Relaxed structures: InGa2AlP4

Biaxial strain was applied to InGa2AlP4 in the (100) plane. Positive strain is tensile. Indices refer to the conventional cell of the ordered crystal (Amm2). On the tetragonal axes of the simpler crystal in which Al and In aren't told apart, (100) is of the type {100}. The atoms and the rest of the lattice relaxed, so that the only stress is the imposed one.

InGa2AlP4 (Amm2), relaxed in PBEsol (VASP):
{"group": "Amm2", "cell": {"a": 3.926, "b": 7.848, "c": 11.139}, "sites": [["Al", "2b", 0.5, 0, 0.5004], ["Ga", "4d", 0, 0.2498, 0.7502], ["In", "2b", 0.5, 0, 0.999], ["P", "2a", 0, 0, 0.1357], ["P", "2a", 0, 0, 0.6254], ["P", "4e", 0.5, 0.2395, 0.3696]]}

InGa2AlP4 (Amm2), -1% biaxial strain in the (100) plane, relaxed in PBEsol (VASP):
{"group": "Amm2", "cell": {"a": 3.951, "b": 7.77, "c": 11.027}, "sites": [["Al", "2b", 0.5, 0, 0.5008], ["Ga", "4d", 0, 0.2493, 0.7507], ["In", "2b", 0.5, 0, 0], ["P", "2a", 0, 0, 0.1353], ["P", "2a", 0, 0, 0.6246], ["P", "4e", 0.5, 0.2394, 0.3689]]}

InGa2AlP4 (Amm2), -2% biaxial strain in the (100) plane, relaxed in PBEsol (VASP):
{"group": "Amm2", "cell": {"a": 3.979, "b": 7.691, "c": 10.916}, "sites": [["Al", "2b", 0.5, 0, 0.5012], ["Ga", "4d", 0, 0.2486, 0.7514], ["In", "2b", 0.5, 0, 0.0013], ["P", "2a", 0, 0, 0.135], ["P", "2a", 0, 0, 0.6236], ["P", "4e", 0.5, 0.2396, 0.3681]]}

InGa2AlP4 (Amm2), -3% biaxial strain in the (100) plane, relaxed in PBEsol (VASP):
{"group": "Amm2", "cell": {"a": 4.01, "b": 7.613, "c": 10.804}, "sites": [["Al", "2b", 0.5, 0, 0.5016], ["Ga", "4d", 0, 0.2479, 0.7522], ["In", "2b", 0.5, 0, 0.0028], ["P", "2a", 0, 0, 0.1348], ["P", "2a", 0, 0, 0.6224], ["P", "4e", 0.5, 0.2399, 0.3671]]}

InGa2AlP4 (Amm2), -3% biaxial strain in the (100) plane, other dimensions held, relaxed in PBEsol (VASP):
{"group": "Amm2", "cell": {"a": 3.926, "b": 7.613, "c": 10.804}, "sites": [["Al", "2b", 0.5, 0, 0.5013], ["Ga", "4d", 0, 0.2481, 0.7514], ["In", "2b", 0.5, 0, 0.0011], ["P", "2a", 0, 0, 0.1354], ["P", "2a", 0, 0, 0.6236], ["P", "4e", 0.5, 0.2394, 0.3679]]}
